Relaxed structures: Sr3Hf2O7

Hydrostatic pressure was applied to Sr3Hf2O7. The atoms and the lattice relaxed at each pressure.

Sr3Hf2O7 (I4/mmm), at 2.5 GPa, relaxed in PBE (VASP):
{"group": "I4/mmm", "cell": {"a": 4.107, "c": 20.898}, "sites": [["Hf", "4e", 0, 0, 0.0996], ["O", "2a", 0, 0, 0], ["O", "4e", 0, 0, 0.1987], ["O", "8g", 0, 0.5, 0.0978], ["Sr", "2b", 0, 0, 0.5], ["Sr", "4e", 0, 0, 0.3134]]}

Sr3Hf2O7 (I4/mmm), at 5 GPa, relaxed in PBE (VASP):
{"group": "I4/mmm", "cell": {"a": 4.085, "c": 20.776}, "sites": [["Hf", "4e", 0, 0, 0.0998], ["O", "2a", 0, 0, 0], ["O", "4e", 0, 0, 0.1991], ["O", "8g", 0, 0.5, 0.0978], ["Sr", "2b", 0, 0, 0.5], ["Sr", "4e", 0, 0, 0.3135]]}

Sr3Hf2O7 (I4/mmm), at 7.5 GPa, relaxed in PBE (VASP):
{"group": "I4/mmm", "cell": {"a": 4.065, "c": 20.662}, "sites": [["Hf", "4e", 0, 0, 0.0999], ["O", "2a", 0, 0, 0], ["O", "4e", 0, 0, 0.1995], ["O", "8g", 0, 0.5, 0.0977], ["Sr", "2b", 0, 0, 0.5], ["Sr", "4e", 0, 0, 0.3136]]}

Sr3Hf2O7 (I4/mmm), at 10 GPa, relaxed in PBE (VASP):
{"group": "I4/mmm", "cell": {"a": 4.046, "c": 20.555}, "sites": [["Hf", "4e", 0, 0, 0.1], ["O", "2a", 0, 0, 0], ["O", "4e", 0, 0, 0.1998], ["O", "8g", 0, 0.5, 0.0976], ["Sr", "2b", 0, 0, 0.5], ["Sr", "4e", 0, 0, 0.3137]]}
